TaN2F4 (P-1)

This crystal was modelled from VN2F4 (P-1) by replacing V by Ta.

rVV10: plane-wave DFT (our DFT code), gave the structure
vdW-DF2: plane-wave DFT (VASP), relaxed for itself

Computing times, on virtual CPUs of a shared AMD EPYC server
Method | k-points | One run
rVV10 (our DFT code) | 13×8×5 | 82 s on 1 CPU
vdW-DF2 (VASP) | 13×8×5 | not given
One run is the wall time to compute the 7-atom cell from scratch, at fixed geometry with those k-points, plus any analysis of its bands, orbitals and charges, which differs between methods.

vdW-DF2 is the second nonlocal van der Waals functional, made for molecules. The density of states is a broadened average over interpolated bands, and can be 20% or more from the value at the Fermi level itself. The geometry comes from the rVV10 functional, which tends to make lattice constants too large, by up to about 3%. A review of the runs doubts the volume per atom, formation energy and density of states, as the cell's symmetry or starting geometry may have kept it from a lower structure.

Property | rVV10 | vdW-DF2
Formation energy (eV/atom) | −2.095 | −2.224
Volume per atom (Å³) | 16.81 | 17.32
Density of states at E_F (states/eV per atom) | 0.68 | 0.70
Highest phonon at Γ (cm⁻¹) | 2318 | 2410

It has no band gap in rVV10, and the states at the Fermi level are mainly Ta d. rVV10 in the program VASP has no result, as its relaxation didn't settle in 14 steps. Local-orbital LDA in the program SIESTA has no result, as its relaxation didn't settle in 14 steps.

At 0 K, rVV10 finds almost no stiffness against one strain, though vdW-DF2 finds no imaginary vibration at the zone centre.

The crystal is triclinic (P-1). Its primitive cell in fractional coordinates:
a, b, c = 3.442, 4.609, 7.432 Å; α, β, γ = 86.71°, 91.07°, 90.4°
N 0.52 0.619 0.4918
N 0.48 0.381 0.5082
F 0.9966 0.3369 0.8414
F 0.0034 0.6631 0.1586
F 0.5065 0.1478 0.1273
F 0.4935 0.8522 0.8727
Ta 0 0 0